Relaxed structures: Be5Au

The amount of Si in Be5Au was varied, by putting it in place of one Be atom (6-fold site) in cells of 48, 24 and 6 atoms. In each cell the atoms and the lattice relaxed.

Be5Au (F-43m), relaxed in PBE (VASP):
{"group": "F-43m", "cell": {"a": 6.113}, "sites": [["Au", "4a", 0, 0, 0], ["Be", "4c", 0.25, 0.25, 0.25], ["Be", "16e", 0.1246, 0.1246, 0.6246]]}

Si substituting for Be (6-fold site) in Be5Au (F-43m), 2.5% Si, relaxed in PBE (VASP):
{"group": "R3m", "cell": {"a": 8.704, "c": 21.268}, "sites": [["Au", "3a", 0, 0, 0.0006], ["Au", "3a", 0, 0, 0.4995], ["Au", "9b", 0.0131, 0.5066, 0.4992], ["Au", "9b", 0.1673, 0.3347, 0.333], ["Be", "3a", 0, 0, 0.375], ["Be", "3a", 0, 0, 0.6872], ["Be", "3a", 0, 0, 0.877], ["Be", "9b", 0.0005, 0.5002, 0.1877], ["Be", "9b", 0.0009, 0.5005, 0.375], ["Be", "9b", 0.0011, 0.5005, 0.6878], ["Be", "9b", 0.0838, 0.1676, 0.6038], ["Be", "9b", 0.085, 0.1701, 0.1021], ["Be", "9b", 0.1667, 0.0833, 0.7694], ["Be", "9b", 0.1684, 0.0842, 0.2741], ["Be", "9b", 0.1726, 0.3452, 0.2093], ["Be", "18c", 0.0841, 0.4169, 0.6042], ["Be", "18c", 0.0845, 0.4173, 0.1037], ["Si", "3a", 0, 0, 0.1888]]}

Si substituting for Be (6-fold site) in Be5Au (F-43m), 5% Si, relaxed in PBE (VASP):
{"group": "R3m", "cell": {"a": 8.771, "c": 10.674}, "sites": [["Au", "3a", 0, 0, 0.9988], ["Au", "9b", 0.0123, 0.5061, 0.0017], ["Be", "3a", 0, 0, 0.2505], ["Be", "9b", 0.0014, 0.5007, 0.6244], ["Be", "9b", 0.0855, 0.1711, 0.7957], ["Be", "9b", 0.1689, 0.0844, 0.4541], ["Be", "9b", 0.1721, 0.3443, 0.5833], ["Be", "18c", 0.0852, 0.4177, 0.7917], ["Si", "3a", 0, 0, 0.6229]]}

Si substituting for Be (6-fold site) in Be5Au (F-43m), 20% Si, relaxed in PBE (VASP):
6
Lattice="-0.137 3.1608 3.1608 3.1608 -0.137 3.1608 3.1608 3.1608 -0.137" pbc="T T T"
Be 3.932 3.932 2.305
Si 2.362 2.362 2.362
Be 3.932 2.305 3.932
Be 2.305 3.932 3.932
Be 4.617 4.617 4.617
Au 6.045 6.045 6.045
